Relaxed structures: CdHg3Te4

Hydrostatic pressure was applied to CdHg3Te4. The atoms and the lattice relaxed at each pressure.

CdHg3Te4 (R3m), relaxed in GAM (VASP):
{"group": "R3m", "cell": {"a": 4.812, "c": 47.036}, "sites": [["Cd", "3a", 0, 0, 0.7501], ["Hg", "3a", 0, 0, 0.0002], ["Hg", "3a", 0, 0, 0.2501], ["Hg", "3a", 0, 0, 0.4998], ["Te", "3a", 0, 0, 0.1874], ["Te", "3a", 0, 0, 0.437], ["Te", "3a", 0, 0, 0.6877], ["Te", "3a", 0, 0, 0.9377]]}

CdHg3Te4 (R3m), relaxed in r2SCAN+D3(BJ)-ATM (our DFT code):
{"group": "R3m", "cell": {"a": 4.627, "c": 45.237}, "sites": [["Cd", "3a", 0, 0, 0.2499], ["Hg", "3a", 0, 0, 0.5], ["Hg", "3a", 0, 0, 0.7499], ["Hg", "3a", 0, 0, 0.9999], ["Te", "3a", 0, 0, 0.0625], ["Te", "3a", 0, 0, 0.3124], ["Te", "3a", 0, 0, 0.5628], ["Te", "3a", 0, 0, 0.8125]]}

CdHg3Te4 (R3m), relaxed in HSE06 (our DFT code):
{"group": "R3m", "cell": {"a": 4.641, "c": 45.427}, "sites": [["Cd", "3a", 0, 0, 0.2499], ["Hg", "3a", 0, 0, 0], ["Hg", "3a", 0, 0, 0.4999], ["Hg", "3a", 0, 0, 0.7499], ["Te", "3a", 0, 0, 0.0625], ["Te", "3a", 0, 0, 0.3125], ["Te", "3a", 0, 0, 0.5626], ["Te", "3a", 0, 0, 0.8125]]}

CdHg3Te4 (R3m), relaxed in HISS (our DFT code):
{"group": "R3m", "cell": {"a": 4.609, "c": 45.128}, "sites": [["Cd", "3a", 0, 0, 0.2499], ["Hg", "3a", 0, 0, 0.0001], ["Hg", "3a", 0, 0, 0.4999], ["Hg", "3a", 0, 0, 0.7499], ["Te", "3a", 0, 0, 0.0626], ["Te", "3a", 0, 0, 0.3126], ["Te", "3a", 0, 0, 0.5625], ["Te", "3a", 0, 0, 0.8125]]}

CdHg3Te4 (R3m), at 0.5 GPa, relaxed in r2SCAN (our DFT code):
{"group": "R3m", "cell": {"a": 4.631, "c": 45.272}, "sites": [["Cd", "3a", 0, 0, 0.2499], ["Hg", "3a", 0, 0, 0.5], ["Hg", "3a", 0, 0, 0.7499], ["Hg", "3a", 0, 0, 0.9999], ["Te", "3a", 0, 0, 0.0625], ["Te", "3a", 0, 0, 0.3124], ["Te", "3a", 0, 0, 0.5628], ["Te", "3a", 0, 0, 0.8125]]}

CdHg3Te4 (R3m), at 0.5 GPa, relaxed in PBEsol (our DFT code):
{"group": "R3m", "cell": {"a": 4.587, "c": 44.819}, "sites": [["Cd", "3a", 0, 0, 0.7501], ["Hg", "3a", 0, 0, 0.0001], ["Hg", "3a", 0, 0, 0.2501], ["Hg", "3a", 0, 0, 0.4999], ["Te", "3a", 0, 0, 0.1874], ["Te", "3a", 0, 0, 0.4372], ["Te", "3a", 0, 0, 0.6876], ["Te", "3a", 0, 0, 0.9376]]}

CdHg3Te4 (R3m), at 0.5 GPa, relaxed in r2SCAN+D3(BJ)-ATM (our DFT code):
{"group": "R3m", "cell": {"a": 4.609, "c": 45.061}, "sites": [["Cd", "3a", 0, 0, 0.7501], ["Hg", "3a", 0, 0, 0.0001], ["Hg", "3a", 0, 0, 0.2501], ["Hg", "3a", 0, 0, 0.4999], ["Te", "3a", 0, 0, 0.1875], ["Te", "3a", 0, 0, 0.4372], ["Te", "3a", 0, 0, 0.6876], ["Te", "3a", 0, 0, 0.9375]]}

CdHg3Te4 (R3m), at 0.5 GPa, relaxed in HSE06 (our DFT code):
{"group": "R3m", "cell": {"a": 4.622, "c": 45.244}, "sites": [["Cd", "3a", 0, 0, 0.2499], ["Hg", "3a", 0, 0, 0], ["Hg", "3a", 0, 0, 0.4999], ["Hg", "3a", 0, 0, 0.7499], ["Te", "3a", 0, 0, 0.0625], ["Te", "3a", 0, 0, 0.3125], ["Te", "3a", 0, 0, 0.5626], ["Te", "3a", 0, 0, 0.8125]]}

CdHg3Te4 (R3m), at 0.5 GPa, relaxed in HISS (our DFT code):
{"group": "R3m", "cell": {"a": 4.593, "c": 44.963}, "sites": [["Cd", "3a", 0, 0, 0.2499], ["Hg", "3a", 0, 0, 0.0001], ["Hg", "3a", 0, 0, 0.4999], ["Hg", "3a", 0, 0, 0.7499], ["Te", "3a", 0, 0, 0.0626], ["Te", "3a", 0, 0, 0.3126], ["Te", "3a", 0, 0, 0.5625], ["Te", "3a", 0, 0, 0.8125]]}

CdHg3Te4 (R3m), at 1 GPa, relaxed in r2SCAN (our DFT code):
{"group": "R3m", "cell": {"a": 4.613, "c": 45.099}, "sites": [["Cd", "3a", 0, 0, 0.7501], ["Hg", "3a", 0, 0, 0.0001], ["Hg", "3a", 0, 0, 0.2501], ["Hg", "3a", 0, 0, 0.4999], ["Te", "3a", 0, 0, 0.1874], ["Te", "3a", 0, 0, 0.4372], ["Te", "3a", 0, 0, 0.6876], ["Te", "3a", 0, 0, 0.9375]]}

CdHg3Te4 (R3m), at 1 GPa, relaxed in PBEsol (our DFT code):
{"group": "R3m", "cell": {"a": 4.57, "c": 44.652}, "sites": [["Cd", "3a", 0, 0, 0.7501], ["Hg", "3a", 0, 0, 0.0001], ["Hg", "3a", 0, 0, 0.2501], ["Hg", "3a", 0, 0, 0.4999], ["Te", "3a", 0, 0, 0.1874], ["Te", "3a", 0, 0, 0.4372], ["Te", "3a", 0, 0, 0.6876], ["Te", "3a", 0, 0, 0.9376]]}

CdHg3Te4 (R3m), at 1 GPa, relaxed in r2SCAN+D3(BJ)-ATM (our DFT code):
{"group": "R3m", "cell": {"a": 4.592, "c": 44.896}, "sites": [["Cd", "3a", 0, 0, 0.7501], ["Hg", "3a", 0, 0, 0.0001], ["Hg", "3a", 0, 0, 0.2501], ["Hg", "3a", 0, 0, 0.4999], ["Te", "3a", 0, 0, 0.1874], ["Te", "3a", 0, 0, 0.4372], ["Te", "3a", 0, 0, 0.6876], ["Te", "3a", 0, 0, 0.9375]]}

CdHg3Te4 (R3m), at 1 GPa, relaxed in HSE06 (our DFT code):
{"group": "R3m", "cell": {"a": 4.605, "c": 45.07}, "sites": [["Cd", "3a", 0, 0, 0.7501], ["Hg", "3a", 0, 0, 0.2501], ["Hg", "3a", 0, 0, 0.5], ["Hg", "3a", 0, 0, 0], ["Te", "3a", 0, 0, 0.1875], ["Te", "3a", 0, 0, 0.4374], ["Te", "3a", 0, 0, 0.6875], ["Te", "3a", 0, 0, 0.9375]]}

CdHg3Te4 (R3m), at 1 GPa, relaxed in HISS (our DFT code):
{"group": "R3m", "cell": {"a": 4.577, "c": 44.807}, "sites": [["Cd", "3a", 0, 0, 0.7501], ["Hg", "3a", 0, 0, 0.2501], ["Hg", "3a", 0, 0, 0.5001], ["Hg", "3a", 0, 0, 0.9999], ["Te", "3a", 0, 0, 0.1875], ["Te", "3a", 0, 0, 0.4375], ["Te", "3a", 0, 0, 0.6874], ["Te", "3a", 0, 0, 0.9374]]}

CdHg3Te4 (R3m), at 1.5 GPa, relaxed in r2SCAN (our DFT code):
{"group": "R3m", "cell": {"a": 4.597, "c": 44.937}, "sites": [["Cd", "3a", 0, 0, 0.7501], ["Hg", "3a", 0, 0, 0.0001], ["Hg", "3a", 0, 0, 0.2501], ["Hg", "3a", 0, 0, 0.4999], ["Te", "3a", 0, 0, 0.1874], ["Te", "3a", 0, 0, 0.4372], ["Te", "3a", 0, 0, 0.6876], ["Te", "3a", 0, 0, 0.9375]]}

CdHg3Te4 (R3m), at 1.5 GPa, relaxed in PBEsol (our DFT code):
{"group": "R3m", "cell": {"a": 4.555, "c": 44.5}, "sites": [["Cd", "3a", 0, 0, 0.7501], ["Hg", "3a", 0, 0, 0.0001], ["Hg", "3a", 0, 0, 0.2501], ["Hg", "3a", 0, 0, 0.4999], ["Te", "3a", 0, 0, 0.1874], ["Te", "3a", 0, 0, 0.4371], ["Te", "3a", 0, 0, 0.6876], ["Te", "3a", 0, 0, 0.9376]]}

CdHg3Te4 (R3m), at 1.5 GPa, relaxed in r2SCAN+D3(BJ)-ATM (our DFT code):
{"group": "R3m", "cell": {"a": 4.577, "c": 44.738}, "sites": [["Cd", "3a", 0, 0, 0.2499], ["Hg", "3a", 0, 0, 0.5001], ["Hg", "3a", 0, 0, 0.7499], ["Hg", "3a", 0, 0, 0.9999], ["Te", "3a", 0, 0, 0.0625], ["Te", "3a", 0, 0, 0.3124], ["Te", "3a", 0, 0, 0.5628], ["Te", "3a", 0, 0, 0.8126]]}

CdHg3Te4 (R3m), at 1.5 GPa, relaxed in HSE06 (our DFT code):
{"group": "R3m", "cell": {"a": 4.589, "c": 44.905}, "sites": [["Cd", "3a", 0, 0, 0.2499], ["Hg", "3a", 0, 0, 0], ["Hg", "3a", 0, 0, 0.5], ["Hg", "3a", 0, 0, 0.7499], ["Te", "3a", 0, 0, 0.0625], ["Te", "3a", 0, 0, 0.3125], ["Te", "3a", 0, 0, 0.5626], ["Te", "3a", 0, 0, 0.8125]]}

CdHg3Te4 (R3m), at 1.5 GPa, relaxed in HISS (our DFT code):
{"group": "R3m", "cell": {"a": 4.562, "c": 44.658}, "sites": [["Cd", "3a", 0, 0, 0.7501], ["Hg", "3a", 0, 0, 0.2501], ["Hg", "3a", 0, 0, 0.5001], ["Hg", "3a", 0, 0, 0.9999], ["Te", "3a", 0, 0, 0.1875], ["Te", "3a", 0, 0, 0.4374], ["Te", "3a", 0, 0, 0.6874], ["Te", "3a", 0, 0, 0.9374]]}

CdHg3Te4 (R3m), at 2 GPa, relaxed in r2SCAN (our DFT code):
{"group": "R3m", "cell": {"a": 4.581, "c": 44.781}, "sites": [["Cd", "3a", 0, 0, 0.2499], ["Hg", "3a", 0, 0, 0.5001], ["Hg", "3a", 0, 0, 0.7499], ["Hg", "3a", 0, 0, 0.9999], ["Te", "3a", 0, 0, 0.0625], ["Te", "3a", 0, 0, 0.3124], ["Te", "3a", 0, 0, 0.5628], ["Te", "3a", 0, 0, 0.8126]]}

CdHg3Te4 (R3m), at 2 GPa, relaxed in PBEsol (our DFT code):
{"group": "R3m", "cell": {"a": 4.54, "c": 44.345}, "sites": [["Cd", "3a", 0, 0, 0.7501], ["Hg", "3a", 0, 0, 0.0001], ["Hg", "3a", 0, 0, 0.2501], ["Hg", "3a", 0, 0, 0.4999], ["Te", "3a", 0, 0, 0.1874], ["Te", "3a", 0, 0, 0.4371], ["Te", "3a", 0, 0, 0.6876], ["Te", "3a", 0, 0, 0.9376]]}

CdHg3Te4 (R3m), at 2 GPa, relaxed in GAM (VASP):
{"group": "R3m", "cell": {"a": 4.711, "c": 46.048}, "sites": [["Cd", "3a", 0, 0, 0.7502], ["Hg", "3a", 0, 0, 0.0002], ["Hg", "3a", 0, 0, 0.2501], ["Hg", "3a", 0, 0, 0.4998], ["Te", "3a", 0, 0, 0.1874], ["Te", "3a", 0, 0, 0.437], ["Te", "3a", 0, 0, 0.6877], ["Te", "3a", 0, 0, 0.9376]]}

CdHg3Te4 (R3m), at 2 GPa, relaxed in r2SCAN+D3(BJ)-ATM (our DFT code):
{"group": "R3m", "cell": {"a": 4.562, "c": 44.589}, "sites": [["Cd", "3a", 0, 0, 0.7502], ["Hg", "3a", 0, 0, 0.0001], ["Hg", "3a", 0, 0, 0.2501], ["Hg", "3a", 0, 0, 0.4999], ["Te", "3a", 0, 0, 0.1874], ["Te", "3a", 0, 0, 0.4372], ["Te", "3a", 0, 0, 0.6876], ["Te", "3a", 0, 0, 0.9375]]}

CdHg3Te4 (R3m), at 2 GPa, relaxed in HSE06 (our DFT code):
{"group": "R3m", "cell": {"a": 4.573, "c": 44.749}, "sites": [["Cd", "3a", 0, 0, 0.7501], ["Hg", "3a", 0, 0, 0.2501], ["Hg", "3a", 0, 0, 0.5], ["Hg", "3a", 0, 0, 0], ["Te", "3a", 0, 0, 0.1875], ["Te", "3a", 0, 0, 0.4374], ["Te", "3a", 0, 0, 0.6875], ["Te", "3a", 0, 0, 0.9375]]}

CdHg3Te4 (R3m), at 2 GPa, relaxed in HISS (our DFT code):
{"group": "R3m", "cell": {"a": 4.548, "c": 44.515}, "sites": [["Cd", "3a", 0, 0, 0.2499], ["Hg", "3a", 0, 0, 0.0001], ["Hg", "3a", 0, 0, 0.4999], ["Hg", "3a", 0, 0, 0.7499], ["Te", "3a", 0, 0, 0.0626], ["Te", "3a", 0, 0, 0.3126], ["Te", "3a", 0, 0, 0.5626], ["Te", "3a", 0, 0, 0.8125]]}
